Relaxed structures: CrSeI

In CrSeI, one Se atom in 8 was replaced by S or Sb. All runs used one cell of 24 atoms, in which the atoms and the lattice relaxed.

CrSeI (P21/m), spin-polarized, relaxed in rVV10 (our DFT code):
{"group": "P2_1/m", "cell": {"a": 6.415, "b": 3.802, "c": 6.697, "beta": 93.48}, "sites": [["Cr", "2e", 0.0092, 0.25, 0.2268], ["I", "2e", 0.2536, 0.25, 0.5983], ["Se", "2e", 0.2157, 0.75, 0.0906]]}

CrSeI (P21/m), spin-polarized, relaxed in SCAN+rVV10 (VASP):
{"group": "P2_1/m", "cell": {"a": 6.533, "b": 3.757, "c": 6.601, "beta": 93.1}, "sites": [["Cr", "2e", 0.0067, 0.25, 0.2275], ["I", "2e", 0.247, 0.25, 0.5965], ["Se", "2e", 0.2088, 0.75, 0.0908]]}

CrSeI (P21/m), spin-polarized, relaxed in LDA (CP2K):
{"group": "P2_1/m", "cell": {"a": 6.325, "b": 3.694, "c": 6.501, "beta": 93.97}, "sites": [["Cr", "2e", 0.0089, 0.25, 0.2277], ["I", "2e", 0.2518, 0.25, 0.5995], ["Se", "2e", 0.2119, 0.75, 0.0931]]}

S substituting for Se in CrSeI (P21/m), 1 in 8, spin-polarized, relaxed in r2SCAN+rVV10 (our DFT code):
24
Lattice="-5.3615 0 -7.202 7.7207 0 -5.6051 1.1796 -7.4982 -6.4036" pbc="T T T"
I -1.28 -6.556 -14.891
Se 2.01 -4.686 -14.247
I 5.303 -6.554 -14.083
Cr 0.875 -6.566 -13.056
Cr 0.875 -2.807 -13.056
Cr 3.841 -4.686 -12.591
Se -3.823 -6.571 -12.165
Cr 7.441 -6.519 -12.232
I -0.567 -4.686 -11.556
Se 2.707 -6.559 -11.401
Se 2.707 -2.813 -11.401
I 5.96 -4.686 -10.719
I -2.418 -2.819 -8.478
Se 0.829 -0.959 -7.831
S 0.807 -4.686 -7.667
I 4.082 -2.816 -7.689
Cr -3.876 -0.939 -6.981
Se 7.37 -0.915 -7.032
Cr -0.28 -2.854 -6.627
Cr 2.621 -4.686 -6.18
Cr 2.665 -0.935 -6.182
I -1.733 -0.947 -5.15
Se 1.538 -2.802 -4.963
I 4.809 -0.927 -4.352

S substituting for Se in CrSeI (P21/m), 1 in 8, spin-polarized, relaxed in rVV10 (our DFT code):
24
Lattice="-5.4419 0 -7.1127 7.8086 0 -5.5148 1.1833 -7.5775 -6.3137" pbc="T T T"
Se 3.909 -6.642 -17.486
I -1.326 -6.626 -14.723
Se 2.016 -4.736 -14.082
I 5.344 -6.622 -13.915
Cr 0.869 -6.636 -12.887
Cr 0.869 -2.836 -12.887
Cr 3.861 -4.736 -12.403
Cr 7.522 -6.583 -12.063
I -0.589 -4.736 -11.363
Se 2.714 -6.629 -11.209
Se 2.714 -2.843 -11.209
I 6.017 -4.736 -10.527
I -2.464 -2.849 -8.401
Se 0.833 -0.971 -7.755
S 0.81 -4.736 -7.58
I 4.116 -2.846 -7.611
Cr -3.943 -0.95 -6.882
Cr -0.286 -2.889 -6.549
Cr 2.635 -4.736 -6.082
Cr 2.682 -0.945 -6.083
I -1.76 -0.958 -5.05
Se 1.542 -2.83 -4.858
I 4.865 -0.936 -4.251
Se -0.351 -0.924 -1.441

S substituting for Se in CrSeI (P21/m), 1 in 8, spin-polarized, relaxed in SCAN+rVV10 (VASP):
24
Lattice="-5.3547 0 -7.2372 7.7057 0 -5.6287 1.1755 -7.4901 -6.4329" pbc="T T T"
I -1.283 -6.548 -14.949
Se 2 -4.681 -14.3
I 5.293 -6.546 -14.137
Cr 0.868 -6.559 -13.11
Cr 0.868 -2.804 -13.11
Cr 3.831 -4.681 -12.65
Cr 7.428 -6.51 -12.285
Se -3.822 -6.565 -12.231
I -0.572 -4.681 -11.62
Se 2.699 -6.553 -11.463
Se 2.699 -2.81 -11.463
I 5.944 -4.681 -10.778
I -2.413 -2.816 -8.509
Se 0.824 -0.956 -7.857
S 0.806 -4.681 -7.699
I 4.071 -2.815 -7.711
Se 7.355 -0.916 -7.053
Cr -3.871 -0.938 -7.018
Cr -0.277 -2.853 -6.656
Cr 2.611 -4.681 -6.207
Cr 2.659 -0.935 -6.214
I -1.732 -0.949 -5.188
Se 1.533 -2.798 -4.994
I 4.798 -0.924 -4.383

S substituting for Se in CrSeI (P21/m), 1 in 8, spin-polarized, relaxed in LDA (CP2K):
24
Lattice="-5.2403 0 -6.9684 7.6295 0 -5.4853 1.1946 -7.3622 -6.2269" pbc="T T T"
I -1.198 -6.437 -14.483
Se 2.037 -4.601 -13.861
I 5.282 -6.434 -13.73
Cr 0.929 -6.448 -12.699
Cr 0.929 -2.755 -12.699
Cr 3.846 -4.601 -12.243
Cr 7.391 -6.391 -11.931
Se -3.683 -6.452 -11.787
I -0.481 -4.601 -11.203
Se 2.739 -6.441 -11.082
Se 2.739 -2.762 -11.082
I 5.933 -4.601 -10.418
I -2.347 -2.769 -8.244
Se 0.84 -0.946 -7.619
S 0.82 -4.601 -7.45
I 4.043 -2.766 -7.515
Se 7.275 -0.895 -6.878
Cr -3.779 -0.923 -6.753
Cr -0.238 -2.811 -6.445
Cr 2.61 -4.601 -6.013
Cr 2.656 -0.918 -6.011
I -1.664 -0.93 -4.973
Se 1.557 -2.75 -4.818
I 4.771 -0.91 -4.231

Sb substituting for Se in CrSeI (P21/m), 1 in 8, spin-polarized, relaxed in r2SCAN+rVV10 (our DFT code) (doubtful):
24
Lattice="-5.4365 0 -7.3014 7.6115 0 -5.5398 1.0875 -7.568 -6.4206" pbc="T T T"
Se 3.595 -6.64 -17.815
I -1.439 -6.616 -14.923
Se 1.83 -4.73 -14.239
I 5.107 -6.634 -14.05
Cr 0.688 -6.608 -13.059
Cr 0.688 -2.852 -13.059
Cr 3.66 -4.73 -12.574
Cr 7.276 -6.671 -12.228
I -0.813 -4.73 -11.626
Se 2.515 -6.608 -11.39
Se 2.515 -2.852 -11.39
I 5.834 -4.73 -10.773
I -2.505 -2.826 -8.51
Sb 0.754 -4.73 -8.227
Se 0.764 -0.889 -7.835
I 3.998 -2.844 -7.622
Cr -3.958 -0.963 -7.026
Se 7.288 -1.003 -6.955
Cr -0.336 -2.789 -6.689
Cr 2.495 -4.73 -6.131
Cr 2.566 -0.929 -6.145
I -1.852 -0.935 -5.16
Se 1.42 -2.819 -4.974
I 4.672 -0.957 -4.279

Sb substituting for Se in CrSeI (P21/m), 1 in 8, spin-polarized, relaxed in rVV10 (our DFT code):
24
Lattice="-5.5223 0 -7.1979 7.705 0 -5.4415 1.0914 -7.643 -6.3197" pbc="T T T"
Se 3.605 -6.7 -17.503
I -1.481 -6.681 -14.733
Se 1.838 -4.777 -14.05
I 5.149 -6.699 -13.852
Cr 0.68 -6.677 -12.867
Cr 0.68 -2.877 -12.867
Cr 3.679 -4.777 -12.358
Cr 7.364 -6.72 -12.042
I -0.845 -4.777 -11.427
Se 2.522 -6.677 -11.174
Se 2.522 -2.877 -11.174
I 5.895 -4.777 -10.554
I -2.556 -2.855 -8.411
Sb 0.767 -4.777 -8.127
Se 0.766 -0.908 -7.747
I 4.042 -2.872 -7.535
Cr -4.029 -0.971 -6.913
Se 7.38 -1.003 -6.869
Cr -0.341 -2.834 -6.601
Cr 2.499 -4.777 -6.034
Cr 2.585 -0.94 -6.034
I -1.882 -0.946 -5.047
Se 1.422 -2.854 -4.864
I 4.732 -0.964 -4.169

Sb substituting for Se in CrSeI (P21/m), 1 in 8, spin-polarized, relaxed in SCAN+rVV10 (VASP):
24
Lattice="-5.4269 0 -7.3309 7.6005 0 -5.5639 1.0868 -7.5604 -6.4474" pbc="T T T"
Se 3.594 -6.636 -17.896
I -1.438 -6.607 -14.975
Se 1.828 -4.725 -14.294
I 5.104 -6.629 -14.102
Cr 0.69 -6.602 -13.114
Cr 0.69 -2.848 -13.114
Cr 3.659 -4.725 -12.637
Cr 7.263 -6.673 -12.271
I -0.804 -4.725 -11.678
Se 2.518 -6.601 -11.454
Se 2.518 -2.849 -11.454
I 5.823 -4.725 -10.827
I -2.496 -2.822 -8.538
Sb 0.744 -4.725 -8.233
Se 0.762 -0.889 -7.861
I 3.989 -2.843 -7.644
Cr -3.947 -0.959 -7.063
Se 7.276 -1.001 -6.977
Cr -0.337 -2.777 -6.707
Cr 2.493 -4.725 -6.154
Cr 2.566 -0.931 -6.18
I -1.851 -0.934 -5.189
Se 1.42 -2.814 -5.002
I 4.662 -0.956 -4.306

Sb substituting for Se in CrSeI (P21/m), 1 in 8, spin-polarized, relaxed in LDA (CP2K) (doubtful):
24
Lattice="-5.3419 0 -7.0489 7.4885 0 -5.3552 1.0733 -7.4198 -6.2021" pbc="T T T"
Se 3.547 -6.505 -17.193
I -1.406 -6.488 -14.438
Se 1.805 -4.637 -13.768
I 5.032 -6.503 -13.59
Cr 0.682 -6.481 -12.619
Cr 0.682 -2.794 -12.619
Cr 3.6 -4.637 -12.128
Cr 7.177 -6.511 -11.837
I -0.804 -4.637 -11.215
Se 2.476 -6.477 -10.974
Se 2.476 -2.798 -10.974
I 5.747 -4.637 -10.377
I -2.456 -2.772 -8.235
Sb 0.765 -4.637 -7.986
Se 0.754 -0.88 -7.585
I 3.936 -2.787 -7.389
Cr -3.893 -0.947 -6.767
Se 7.169 -0.975 -6.738
Cr -0.311 -2.763 -6.482
Cr 2.428 -4.637 -5.943
Cr 2.522 -0.908 -5.92
I -1.807 -0.927 -4.957
Se 1.4 -2.77 -4.789
I 4.608 -0.928 -4.11
